Relaxed structures: BaCaTi2O6

In BaCaTi2O6, a fraction x of the Ti atoms was replaced by Hf. Every composition used one cell of 20 atoms with 4 of these sites, and the atoms and the lattice relaxed.

BaCaHf2O6 (I-42m), relaxed in LDA (VASP):
{"group": "I-42m", "cell": {"a": 5.655, "c": 8.234}, "sites": [["Ba", "2a", 0, 0, 0], ["Ca", "2b", 0, 0, 0.5], ["Hf", "4d", 0, 0.5, 0.25], ["O", "4c", 0, 0.5, 0], ["O", "8i", 0.193, 0.193, 0.2733]]}
